Computed properties of Sr4Ru2CoNiSi4 (I-42m)

Sr4Ru2CoNiSi4 was built from Sr2RuCoSi2 (P-4m2) by replacing 50% of the Co by Ni in an ordered pattern.

Method
Our DFT code relaxed the cell in r2SCAN, with our DFT code's soft PAW datasets, plane waves to 500 eV, Gaussian smearing of 0.1 eV. A copy was also relaxed with the hybrid HSE06 (our DFT code) and PBEsol (our DFT code).

Computing times, on virtual CPUs of a shared AMD EPYC server
Method | k-points | One run
r2SCAN (our DFT code) | 6×6×6 | 2.2 min on 1 CPU
PBEsol (our DFT code) | 6×6×6 | 76 s on 1 CPU
r2SCAN+rVV10 (our DFT code) | 6×6×6 | 75 s on 1 CPU
r2SCAN-L (VASP) | 6×6×6 | not given
HSE12s (our DFT code) | 6×6×6 | 71 s on 12 CPUs
HSE06 (our DFT code) | 6×6×6 | 62 s on 12 CPUs
PBEsol+DMFT (w2dynamics) | 6×6×6 | not given
One run is the wall time to compute the 12-atom cell from scratch, at fixed geometry with those k-points, plus any analysis of its bands, orbitals and charges, which differs between methods. DMFT's k-points and times are for primitive cells, which can have fewer atoms, and one run covers its bands and all the iterations of its loop.

The properties listed below are for a state with no moment on Co or Ni. HSE06 tends to make a metal's bands too wide and its moments too large, so a GGA is often nearer to measurement. The density of states is a broadened average over interpolated bands, and can be 20% or more from the value at the Fermi level itself.

Properties
Property | r2SCAN | HSE06 | PBEsol
Formation energy (eV/atom) | −0.561 | −0.538 | −0.553
Volume per atom (Å³) | 24.14 | 23.95 | 22.86
Bulk modulus (GPa) | 39 | 39 | 37
Density of states within 0.4 eV of E_F (states/eV per atom) | 0.54 | 0.44 | 0.58
Shear modulus (GPa) | 30 | 32 | 30
Debye temperature from elasticity (K) | 295 | 303 | 292

It has no band gap in r2SCAN. It has none in HSE12s or HSE06 either. Dynamical mean-field theory (PBEsol+DMFT in w2dynamics; U = 7.3 eV and J = 0.88 eV on Co d; U = 8.5 eV and J = 0.93 eV on Ni d; U = 4.7 eV and J = 0.62 eV on Ru d) describes the paramagnet at 600 K. Such results depend on U and J. The paramagnet is a Fermi liquid. It has a mass enhancement of 1.1 and no large unscreened d moment.

Stability
At 0 K, PBEsol finds no imaginary vibration at the zone centre, though the machine-learned potential PET-OMat-S finds it unstable against strain.

Structure
The crystal is tetragonal (I-42m). Its primitive cell in extended XYZ format, in Å:
12
Lattice="-4.0351 4.0351 0 -4.0351 -4.0351 0 4.0351 0 8.8976" pbc="T T T"
Si 0 1.97 7.747
Si 0 -1.97 7.747
Si -6.005 0 1.151
Si -2.065 0 1.151
Ni 0 0 0
Co -4.035 0 0
Sr -4.035 -2.025 2.664
Sr -4.035 2.025 2.664
Sr 2.025 0 6.234
Sr -2.025 0 6.234
Ru -2.018 -2.018 0
Ru -2.018 2.018 0